Relaxed structures: SnGe3SeTe3

Biaxial strain was applied to SnGe3SeTe3 in the (001) plane. Positive strain is tensile. Indices refer to the conventional cell of the ordered crystal (Pm). The atoms and the rest of the lattice relaxed, so that the only stress is the imposed one.

SnGe3SeTe3 (Pm), relaxed in rVV10 (our DFT code):
{"group": "Pm", "cell": {"a": 4.717, "b": 4.244, "c": 11.939, "beta": 90.05}, "sites": [["Ge", "1a", 0.6088, 0, 0.3846], ["Ge", "1a", 0.9063, 0, 0.8571], ["Ge", "1b", 0.3479, 0.5, 0.6223], ["Se", "1a", 0.9973, 0, 0.6445], ["Sn", "1b", 0.0931, 0.5, 0.115], ["Te", "1a", 0.5322, 0, 0.1521], ["Te", "1b", 0.0083, 0.5, 0.37], ["Te", "1b", 0.506, 0.5, 0.8545]]}

SnGe3SeTe3 (Pm), relaxed in LDA (VASP):
{"group": "Pm", "cell": {"a": 4.394, "b": 4.086, "c": 11.431, "beta": 90.5}, "sites": [["Ge", "1a", 0.5971, 0, 0.398], ["Ge", "1a", 0.9326, 0, 0.8603], ["Ge", "1b", 0.3559, 0.5, 0.6116], ["Se", "1a", 0.9931, 0, 0.6421], ["Sn", "1b", 0.0669, 0.5, 0.0999], ["Te", "1a", 0.5297, 0, 0.1596], ["Te", "1b", 0.0157, 0.5, 0.3714], ["Te", "1b", 0.5091, 0.5, 0.857]]}

SnGe3SeTe3 (Pm), relaxed in r2SCAN+rVV10+SOC (our DFT code):
{"group": "Pm", "cell": {"a": 4.744, "b": 4.109, "c": 11.616, "beta": 90.23}, "sites": [["Ge", "1a", 0.5992, 0, 0.6127], ["Ge", "1a", 0.9127, 0, 0.1398], ["Ge", "1b", 0.3594, 0.5, 0.381], ["Se", "1a", 0.0203, 0, 0.3522], ["Sn", "1b", 0.0848, 0.5, 0.8863], ["Te", "1a", 0.5128, 0, 0.8458], ["Te", "1b", 0.5235, 0.5, 0.1502], ["Te", "1b", 0.9873, 0.5, 0.6321]]}

SnGe3SeTe3 (Pm), -0.5% biaxial strain in the (001) plane, relaxed in r2SCAN+rVV10 (our DFT code):
{"group": "Pm", "cell": {"a": 4.711, "b": 4.09, "c": 11.65, "beta": 90.15}, "sites": [["Ge", "1a", 0.5993, 0, 0.6133], ["Ge", "1a", 0.914, 0, 0.1404], ["Ge", "1b", 0.3603, 0.5, 0.3803], ["Se", "1a", 0.0174, 0, 0.3525], ["Sn", "1b", 0.0819, 0.5, 0.8863], ["Te", "1a", 0.5149, 0, 0.8456], ["Te", "1b", 0.5212, 0.5, 0.1495], ["Te", "1b", 0.9912, 0.5, 0.6321]]}

SnGe3SeTe3 (Pm), -0.5% biaxial strain in the (001) plane, relaxed in rVV10 (our DFT code):
{"group": "Pm", "cell": {"a": 4.694, "b": 4.223, "c": 11.97, "beta": 90.26}, "sites": [["Ge", "1a", 0.6104, 0, 0.3848], ["Ge", "1a", 0.9071, 0, 0.8567], ["Ge", "1b", 0.3464, 0.5, 0.6224], ["Se", "1a", 0.9932, 0, 0.6442], ["Sn", "1b", 0.0922, 0.5, 0.1144], ["Te", "1a", 0.5342, 0, 0.1528], ["Te", "1b", 0.0126, 0.5, 0.3698], ["Te", "1b", 0.5039, 0.5, 0.855]]}

SnGe3SeTe3 (Pm), -0.5% biaxial strain in the (001) plane, relaxed in r2SCAN+rVV10+SOC (our DFT code):
{"group": "Pm", "cell": {"a": 4.721, "b": 4.088, "c": 11.639, "beta": 90.15}, "sites": [["Ge", "1a", 0.5993, 0, 0.6126], ["Ge", "1a", 0.914, 0, 0.1401], ["Ge", "1b", 0.3599, 0.5, 0.3808], ["Se", "1a", 0.018, 0, 0.3524], ["Sn", "1b", 0.083, 0.5, 0.8867], ["Te", "1a", 0.514, 0, 0.8453], ["Te", "1b", 0.5219, 0.5, 0.1498], ["Te", "1b", 0.99, 0.5, 0.6323]]}

SnGe3SeTe3 (Pm), -0.5% biaxial strain in the (001) plane, relaxed in LDA (SIESTA):
{"group": "Pm", "cell": {"a": 4.433, "b": 4.124, "c": 11.583, "beta": 90.58}, "sites": [["Ge", "1a", 0.6017, 0, 0.3944], ["Ge", "1a", 0.9234, 0, 0.8612], ["Ge", "1b", 0.3522, 0.5, 0.6134], ["Se", "1a", 0.9846, 0, 0.6422], ["Sn", "1b", 0.077, 0.5, 0.1021], ["Te", "1a", 0.5382, 0, 0.1572], ["Te", "1b", 0.0213, 0.5, 0.3715], ["Te", "1b", 0.5016, 0.5, 0.8579]]}

SnGe3SeTe3 (Pm), -1% biaxial strain in the (001) plane, relaxed in r2SCAN+rVV10 (our DFT code):
{"group": "Pm", "cell": {"a": 4.687, "b": 4.069, "c": 11.673, "beta": 90.04}, "sites": [["Ge", "1a", 0.5995, 0, 0.6129], ["Ge", "1a", 0.9156, 0, 0.1409], ["Ge", "1b", 0.3607, 0.5, 0.3802], ["Se", "1a", 0.0149, 0, 0.3529], ["Sn", "1b", 0.0798, 0.5, 0.8869], ["Te", "1a", 0.5159, 0, 0.8448], ["Te", "1b", 0.5197, 0.5, 0.1491], ["Te", "1b", 0.9939, 0.5, 0.6324]]}

SnGe3SeTe3 (Pm), -1% biaxial strain in the (001) plane, relaxed in rVV10 (our DFT code):
{"group": "Pm", "cell": {"a": 4.671, "b": 4.202, "c": 12.003, "beta": 90.51}, "sites": [["Ge", "1a", 0.6126, 0, 0.3852], ["Ge", "1a", 0.9078, 0, 0.856], ["Ge", "1b", 0.3443, 0.5, 0.6225], ["Se", "1a", 0.9884, 0, 0.6438], ["Sn", "1b", 0.0914, 0.5, 0.1136], ["Te", "1a", 0.5364, 0, 0.1537], ["Te", "1b", 0.0173, 0.5, 0.3697], ["Te", "1b", 0.5017, 0.5, 0.8555]]}

SnGe3SeTe3 (Pm), -1% biaxial strain in the (001) plane, relaxed in r2SCAN+rVV10+SOC (our DFT code):
{"group": "Pm", "cell": {"a": 4.698, "b": 4.068, "c": 11.663, "beta": 90.05}, "sites": [["Ge", "1a", 0.5994, 0, 0.6123], ["Ge", "1a", 0.9156, 0, 0.1406], ["Ge", "1b", 0.3603, 0.5, 0.3806], ["Se", "1a", 0.0156, 0, 0.3528], ["Sn", "1b", 0.081, 0.5, 0.8873], ["Te", "1a", 0.515, 0, 0.8446], ["Te", "1b", 0.5205, 0.5, 0.1494], ["Te", "1b", 0.9927, 0.5, 0.6325]]}

SnGe3SeTe3 (Pm), -1% biaxial strain in the (001) plane, relaxed in LDA (SIESTA):
{"group": "Pm", "cell": {"a": 4.411, "b": 4.103, "c": 11.602, "beta": 90.63}, "sites": [["Ge", "1a", 0.5986, 0, 0.3966], ["Ge", "1a", 0.9303, 0, 0.8608], ["Ge", "1b", 0.361, 0.5, 0.6133], ["Se", "1a", 0.9893, 0, 0.6418], ["Sn", "1b", 0.0652, 0.5, 0.1011], ["Te", "1a", 0.5311, 0, 0.1594], ["Te", "1b", 0.02, 0.5, 0.37], ["Te", "1b", 0.5045, 0.5, 0.857]]}

SnGe3SeTe3 (Pm), -1.5% biaxial strain in the (001) plane, relaxed in r2SCAN+rVV10 (our DFT code) (doubtful: two programs disagree under rVV10):
{"group": "Pm", "cell": {"a": 4.663, "b": 4.049, "c": 11.696, "beta": 90.07}, "sites": [["Ge", "1a", 0.5998, 0, 0.3877], ["Ge", "1a", 0.9174, 0, 0.8585], ["Ge", "1b", 0.3612, 0.5, 0.6199], ["Se", "1a", 0.0126, 0, 0.6466], ["Sn", "1b", 0.0774, 0.5, 0.1124], ["Te", "1a", 0.5165, 0, 0.1562], ["Te", "1b", 0.5184, 0.5, 0.8514], ["Te", "1b", 0.9966, 0.5, 0.3673]]}

SnGe3SeTe3 (Pm), -1.5% biaxial strain in the (001) plane, relaxed in rVV10 (our DFT code) (doubtful: two programs disagree under rVV10):
{"group": "Pm", "cell": {"a": 4.647, "b": 4.181, "c": 12.035, "beta": 90.7}, "sites": [["Ge", "1a", 0.6155, 0, 0.3853], ["Ge", "1a", 0.9069, 0, 0.856], ["Ge", "1b", 0.3406, 0.5, 0.6227], ["Se", "1a", 0.9821, 0, 0.6438], ["Sn", "1b", 0.0929, 0.5, 0.112], ["Te", "1a", 0.5408, 0, 0.1542], ["Te", "1b", 0.0231, 0.5, 0.3695], ["Te", "1b", 0.498, 0.5, 0.8564]]}

SnGe3SeTe3 (Pm), -1.5% biaxial strain in the (001) plane, relaxed in LDA (VASP):
{"group": "Pm", "cell": {"a": 4.329, "b": 4.025, "c": 11.579, "beta": 91.13}, "sites": [["Ge", "1a", 0.5997, 0, 0.3964], ["Ge", "1a", 0.9377, 0, 0.8603], ["Ge", "1b", 0.3484, 0.5, 0.612], ["Se", "1a", 0.9774, 0, 0.6438], ["Sn", "1b", 0.0658, 0.5, 0.0943], ["Te", "1a", 0.5388, 0, 0.1604], ["Te", "1b", 0.0294, 0.5, 0.3741], ["Te", "1b", 0.5027, 0.5, 0.8587]]}

SnGe3SeTe3 (Pm), -1.5% biaxial strain in the (001) plane, relaxed in r2SCAN+rVV10+SOC (our DFT code):
{"group": "Pm", "cell": {"a": 4.674, "b": 4.047, "c": 11.687, "beta": 90.05}, "sites": [["Ge", "1a", 0.5995, 0, 0.3884], ["Ge", "1a", 0.9174, 0, 0.8588], ["Ge", "1b", 0.3609, 0.5, 0.6195], ["Se", "1a", 0.0134, 0, 0.6467], ["Sn", "1b", 0.0787, 0.5, 0.1121], ["Te", "1a", 0.5157, 0, 0.1564], ["Te", "1b", 0.5192, 0.5, 0.8511], ["Te", "1b", 0.9952, 0.5, 0.3672]]}

SnGe3SeTe3 (Pm), -1.5% biaxial strain in the (001) plane, other dimensions held, relaxed in r2SCAN+rVV10 (our DFT code):
{"group": "Pm", "cell": {"a": 4.664, "b": 4.049, "c": 11.625, "beta": 90.22}, "sites": [["Ge", "1a", 0.5989, 0, 0.6111], ["Ge", "1a", 0.9164, 0, 0.1403], ["Ge", "1b", 0.3616, 0.5, 0.3815], ["Se", "1a", 0.0137, 0, 0.3534], ["Sn", "1b", 0.079, 0.5, 0.8887], ["Te", "1a", 0.5171, 0, 0.8439], ["Te", "1b", 0.5181, 0.5, 0.1488], ["Te", "1b", 0.9953, 0.5, 0.6323]]}

SnGe3SeTe3 (Pm), -1.5% biaxial strain in the (001) plane, other dimensions held, relaxed in rVV10 (our DFT code):
{"group": "Pm", "cell": {"a": 4.647, "b": 4.181, "c": 11.938, "beta": 90.04}, "sites": [["Ge", "1a", 0.6092, 0, 0.3874], ["Ge", "1a", 0.9088, 0, 0.8571], ["Ge", "1b", 0.3469, 0.5, 0.6205], ["Se", "1a", 0.9893, 0, 0.6437], ["Sn", "1b", 0.0917, 0.5, 0.1111], ["Te", "1a", 0.5376, 0, 0.1548], ["Te", "1b", 0.0157, 0.5, 0.3698], ["Te", "1b", 0.5009, 0.5, 0.8555]]}

SnGe3SeTe3 (Pm), -1.5% biaxial strain in the (001) plane, other dimensions held, relaxed in r2SCAN+rVV10+SOC (our DFT code):
{"group": "Pm", "cell": {"a": 4.674, "b": 4.047, "c": 11.616, "beta": 90.23}, "sites": [["Ge", "1a", 0.5988, 0, 0.6104], ["Ge", "1a", 0.916, 0, 0.1401], ["Ge", "1b", 0.3611, 0.5, 0.382], ["Se", "1a", 0.0143, 0, 0.3533], ["Sn", "1b", 0.0806, 0.5, 0.889], ["Te", "1a", 0.5165, 0, 0.8437], ["Te", "1b", 0.5187, 0.5, 0.1491], ["Te", "1b", 0.994, 0.5, 0.6325]]}

SnGe3SeTe3 (Pm), -1.5% biaxial strain in the (001) plane, other dimensions held, relaxed in LDA (SIESTA):
{"group": "Pm", "cell": {"a": 4.389, "b": 4.083, "c": 11.537, "beta": 90.38}, "sites": [["Ge", "1a", 0.5955, 0, 0.3986], ["Ge", "1a", 0.9333, 0, 0.862], ["Ge", "1b", 0.3651, 0.5, 0.6116], ["Se", "1a", 0.991, 0, 0.6419], ["Sn", "1b", 0.062, 0.5, 0.0992], ["Te", "1a", 0.5294, 0, 0.1601], ["Te", "1b", 0.0187, 0.5, 0.37], ["Te", "1b", 0.505, 0.5, 0.8566]]}
